Relaxed structures: Y3Sc4InN8

One point defect at a time was put into Y3Sc4InN8: N vacancy (site 3 of 8); N vacancy (site 4 of 8); Sc vacancy (site 3 of 4). The perfect cell has 48 atoms. Its lattice was held, and the atoms relaxed.

Y3Sc4InN8 (R3m), relaxed in r2SCAN:
{"group": "R3m", "cell": {"a": 3.311, "c": 64.42}, "sites": [["In", "3a", 0, 0, 0.0024], ["N", "3a", 0, 0, 0.0625], ["N", "3a", 0, 0, 0.1866], ["N", "3a", 0, 0, 0.315], ["N", "3a", 0, 0, 0.4355], ["N", "3a", 0, 0, 0.5646], ["N", "3a", 0, 0, 0.6902], ["N", "3a", 0, 0, 0.8085], ["N", "3a", 0, 0, 0.9378], ["Sc", "3a", 0, 0, 0.1218], ["Sc", "3a", 0, 0, 0.251], ["Sc", "3a", 0, 0, 0.3758], ["Sc", "3a", 0, 0, 0.7488], ["Y", "3a", 0, 0, 0.4973], ["Y", "3a", 0, 0, 0.6267], ["Y", "3a", 0, 0, 0.8755]]}

Y3Sc4InN8 (R3m), relaxed in PBEsol:
{"group": "R3m", "cell": {"a": 3.29, "c": 63.943}, "sites": [["In", "3a", 0, 0, 0.0024], ["N", "3a", 0, 0, 0.0626], ["N", "3a", 0, 0, 0.1866], ["N", "3a", 0, 0, 0.3149], ["N", "3a", 0, 0, 0.4355], ["N", "3a", 0, 0, 0.5647], ["N", "3a", 0, 0, 0.6904], ["N", "3a", 0, 0, 0.8085], ["N", "3a", 0, 0, 0.9377], ["Sc", "3a", 0, 0, 0.1218], ["Sc", "3a", 0, 0, 0.251], ["Sc", "3a", 0, 0, 0.3758], ["Sc", "3a", 0, 0, 0.7489], ["Y", "3a", 0, 0, 0.4973], ["Y", "3a", 0, 0, 0.6266], ["Y", "3a", 0, 0, 0.8755]]}

A neutral N vacancy (site 3 of 8) in Y3Sc4InN8 (R3m), 48-atom cell, relaxed in r2SCAN:
47
Lattice="0 5.7356 0 4.9672 2.8678 0 -1.6557 -0.9559 -21.4734" pbc="T T T"
In -0.004 1.91 -21.349
In 3.312 1.918 -21.349
In 1.661 4.777 -21.349
N 1.654 2.867 -19.942
N 0 5.735 -19.942
N 3.311 5.736 -19.942
Sc 1.656 0.957 -18.8
Sc 0.001 3.824 -18.8
Sc 3.313 3.825 -18.719
N -0.008 1.907 -17.432
N 3.309 1.919 -17.429
N 1.66 4.774 -17.429
Sc 1.554 2.809 -16.228
Sc 0.101 5.677 -16.226
Sc 3.311 5.853 -16.226
N 1.653 0.954 -14.913
N -0.003 3.822 -14.913
Sc 0.093 1.966 -13.56
Sc 1.564 4.833 -13.559
Sc 3.312 7.542 -13.559
N 1.651 2.865 -12.372
N 0.001 5.732 -12.373
N 3.309 5.739 -12.373
Y 3.31 3.823 -10.896
Y 1.655 0.956 -10.848
Y 0 3.823 -10.848
N 0.001 1.913 -9.462
N 1.655 4.783 -9.46
N 3.314 7.645 -9.46
Y -0.004 0.001 -8.007
Y 1.658 2.869 -8.008
Y 3.31 5.732 -8.007
N 1.658 0.957 -6.561
N 0.002 3.825 -6.561
N 3.314 3.825 -6.558
Sc -0.001 1.911 -5.311
Sc 3.31 1.911 -5.311
Sc 1.654 4.779 -5.311
N 1.657 2.868 -3.995
N 0.003 5.736 -3.996
N 3.314 5.738 -3.996
Y 0 3.825 -2.603
Y 3.31 3.823 -2.604
Y 1.657 6.691 -2.603
N 0.002 1.913 -1.164
N 3.313 1.913 -1.163
N 1.658 4.781 -1.163

A neutral N vacancy (site 3 of 8) in Y3Sc4InN8 (R3m), 48-atom cell, relaxed in PBEsol:
47
Lattice="0 5.699 0 4.9355 2.8495 0 -1.6452 -0.9498 -21.3142" pbc="T T T"
In -0.003 1.898 -21.192
In 3.292 1.906 -21.192
In 1.651 4.747 -21.192
N -0.001 0 -19.78
N 1.644 2.849 -19.78
N 3.289 5.698 -19.78
Sc 1.646 0.951 -18.658
Sc 0.001 3.799 -18.658
Sc 3.293 3.801 -18.577
N -0.009 1.894 -17.295
N 3.288 1.908 -17.293
N 1.651 4.743 -17.293
Sc 1.541 2.789 -16.109
Sc 0.103 5.639 -16.107
Sc 3.289 5.818 -16.107
N -0.004 3.798 -14.801
N 1.642 6.646 -14.801
Sc 0.097 1.956 -13.458
Sc 1.55 4.805 -13.458
Sc 3.291 7.489 -13.458
N 1.639 2.846 -12.284
N 0.001 5.695 -12.285
N 3.288 5.702 -12.285
Y 1.645 0.95 -10.768
Y 0 3.799 -10.768
Y 3.289 3.799 -10.815
N 0 1.9 -9.393
N 1.644 4.752 -9.391
N 3.292 7.596 -9.391
Y -0.003 0 -7.948
Y 1.647 2.85 -7.949
Y 3.289 5.696 -7.948
N 1.647 0.951 -6.512
N 0.002 3.8 -6.512
N 3.293 3.801 -6.509
Sc -0.001 1.899 -5.274
Sc 3.289 1.899 -5.275
Sc 1.644 4.748 -5.275
N 1.646 2.85 -3.969
N 0.003 5.7 -3.97
N 3.293 5.702 -3.97
Y 0 3.8 -2.589
Y 3.289 3.799 -2.589
Y 1.646 6.649 -2.589
N 0.002 1.901 -1.164
N 3.293 1.901 -1.162
N 1.647 4.75 -1.162

A neutral N vacancy (site 4 of 8) in Y3Sc4InN8 (R3m), 48-atom cell, relaxed in r2SCAN:
47
Lattice="0 5.7356 0 4.9672 2.8678 0 -1.6557 -0.9559 -21.4734" pbc="T T T"
In 0.001 1.911 -21.331
In 3.311 1.913 -21.331
In 1.654 4.779 -21.331
N -0.004 -0.002 -19.956
N 1.652 2.866 -19.956
N 3.308 5.733 -19.952
Sc 0 3.824 -18.754
Sc 3.316 3.832 -18.754
Sc 1.665 6.692 -18.754
N 0.001 1.907 -17.442
N 3.307 1.915 -17.442
N 1.647 4.775 -17.443
Sc 0.003 0.001 -16.232
Sc 1.658 2.869 -16.232
Sc 3.313 5.737 -16.163
N -0.007 3.82 -14.875
N 3.309 3.827 -14.876
N 1.658 6.687 -14.876
Sc 0.102 1.853 -13.679
Sc 3.311 2.03 -13.679
Sc 1.552 4.72 -13.679
N -0.003 0 -12.348
N 1.654 2.865 -12.348
Y 1.613 0.981 -10.85
Y 3.312 3.774 -10.85
Y 0.047 3.851 -10.847
N 0.009 1.907 -9.475
N 3.312 1.923 -9.475
N 1.649 4.776 -9.473
Y 1.656 2.869 -7.979
Y 0.001 5.735 -7.979
Y 3.312 5.736 -8
N 1.659 0.958 -6.572
N -0.001 3.823 -6.571
N 3.315 3.825 -6.572
Sc -0.002 1.913 -5.291
Sc 1.657 4.78 -5.291
Sc 3.311 7.645 -5.291
N 0.001 0.001 -4.006
N 1.658 2.868 -4.006
N 3.312 5.736 -4.005
Y 1.655 0.955 -2.583
Y 0 3.824 -2.582
Y 3.311 3.824 -2.583
N 0.001 1.913 -1.174
N 1.656 4.78 -1.172
N 3.313 7.647 -1.174

A neutral N vacancy (site 4 of 8) in Y3Sc4InN8 (R3m), 48-atom cell, relaxed in PBEsol:
47
Lattice="0 5.699 0 4.9355 2.8495 0 -1.6452 -0.9498 -21.3142" pbc="T T T"
In 0 1.899 -21.174
In 3.29 1.901 -21.174
In 1.643 4.748 -21.174
N -0.004 -0.002 -19.792
N 1.642 2.847 -19.792
N 3.287 5.697 -19.789
Sc 0 3.799 -18.613
Sc 3.295 3.807 -18.612
Sc 1.654 6.649 -18.612
N 0 1.895 -17.306
N 3.286 1.902 -17.306
N 1.637 4.745 -17.307
Sc 0.003 0.002 -16.11
Sc 1.648 2.851 -16.11
Sc 3.293 5.7 -16.044
N -0.007 3.795 -14.76
N 3.287 3.804 -14.762
N 1.648 6.644 -14.762
Sc 0.105 1.84 -13.58
Sc 3.291 2.02 -13.58
Sc 1.54 4.689 -13.581
N -0.004 0 -12.259
N 1.643 2.846 -12.259
Y 1.6 0.976 -10.769
Y 3.291 3.747 -10.769
Y 0.049 3.828 -10.767
N 0.012 1.892 -9.409
N 3.29 1.914 -9.409
N 1.634 4.743 -9.406
Y 1.645 2.851 -7.922
Y 0.001 5.699 -7.922
Y 3.29 5.699 -7.94
N 1.648 0.952 -6.523
N -0.001 3.799 -6.523
N 3.293 3.801 -6.523
Sc -0.002 1.9 -5.256
Sc 1.646 4.75 -5.256
Sc 3.29 7.596 -5.256
N 0.001 0.001 -3.98
N 1.647 2.85 -3.98
N 3.291 5.7 -3.979
Y 1.645 0.949 -2.569
Y 0 3.799 -2.569
Y 3.289 3.799 -2.569
N 0 1.901 -1.172
N 1.645 4.749 -1.17
N 3.291 7.599 -1.172

A neutral Sc vacancy (site 3 of 4) in Y3Sc4InN8 (R3m), 48-atom cell, spin-polarized, relaxed in r2SCAN:
47
Lattice="0 5.7356 0 4.9672 2.8678 0 -1.6557 -0.9559 -21.4734" pbc="T T T"
In 0 1.912 -21.304
In 3.311 1.912 -21.296
In 1.656 4.78 -21.304
N -0.003 -0.002 -19.964
N 1.658 2.866 -19.964
N 3.311 5.739 -19.964
Sc 1.632 0.942 -18.693
Sc 0.023 3.81 -18.693
Sc 3.311 3.851 -18.693
N 0 1.912 -17.499
N 1.655 4.78 -17.499
N 3.311 1.912 -17.422
Sc -0.051 -0.029 -16.097
Sc 1.706 2.838 -16.096
Sc 3.311 5.794 -16.096
N 1.514 0.874 -14.983
N 0.141 3.742 -14.983
N 3.311 3.987 -14.983
Sc 0 1.911 -13.645
Sc 1.655 4.78 -13.645
N 0.135 0.078 -12.273
N 1.521 2.946 -12.273
N 3.312 5.58 -12.273
Y 1.685 0.973 -10.961
Y -0.029 3.841 -10.961
Y 3.312 3.79 -10.961
N 3.312 1.912 -9.473
N 0 1.912 -9.444
N 1.656 4.78 -9.444
Y 0.012 0.007 -8.04
Y 1.645 2.874 -8.04
Y 3.312 5.723 -8.04
N 1.657 0.957 -6.577
N -0.001 3.825 -6.577
N 3.312 3.823 -6.577
Sc 0 1.912 -5.302
Sc 3.312 1.912 -5.31
Sc 1.656 4.78 -5.302
N 0.001 0.001 -4.014
N 1.655 2.868 -4.014
N 3.312 5.735 -4.014
Y 1.656 0.956 -2.569
Y 0 3.824 -2.569
Y 3.312 3.823 -2.569
N 0 1.912 -1.18
N 3.311 1.912 -1.181
N 1.656 4.78 -1.18

A neutral Sc vacancy (site 3 of 4) in Y3Sc4InN8 (R3m), 48-atom cell, spin-polarized, relaxed in PBEsol:
47
Lattice="0 5.699 0 4.9355 2.8495 0 -1.6452 -0.9498 -21.3142" pbc="T T T"
In 0 1.9 -21.146
In 3.29 1.9 -21.14
In 1.645 4.749 -21.146
N -0.004 -0.002 -19.793
N 1.648 2.847 -19.794
N 3.29 5.703 -19.794
Sc 1.624 0.937 -18.546
Sc 0.021 3.787 -18.546
Sc 3.29 3.824 -18.546
N 0 1.9 -17.362
N 1.645 4.749 -17.362
N 3.29 1.9 -17.291
Sc -0.05 -0.029 -15.972
Sc 1.695 2.82 -15.972
Sc 3.29 5.757 -15.972
N 1.504 0.869 -14.881
N 0.141 3.718 -14.881
N 3.29 3.962 -14.881
Sc 0 1.899 -13.527
Sc 1.645 4.749 -13.527
N 0.142 0.082 -12.191
N 1.503 2.931 -12.191
N 3.29 5.535 -12.191
Y 1.681 0.971 -10.895
Y -0.036 3.82 -10.895
Y 3.291 3.758 -10.895
N 0 1.9 -9.373
N 3.29 1.9 -9.386
N 1.645 4.749 -9.373
Y 0.011 0.006 -7.992
Y 1.635 2.856 -7.992
Y 3.291 5.687 -7.992
N 1.646 0.95 -6.521
N -0.001 3.8 -6.521
N 3.29 3.798 -6.521
Sc 0 1.9 -5.272
Sc 3.291 1.9 -5.279
Sc 1.645 4.749 -5.272
N 0.001 0.001 -3.983
N 1.644 2.85 -3.983
N 3.29 5.698 -3.983
Y 1.645 0.95 -2.558
Y 0 3.8 -2.558
Y 3.291 3.799 -2.558
N 0 1.9 -1.176
N 3.29 1.9 -1.176
N 1.646 4.749 -1.176
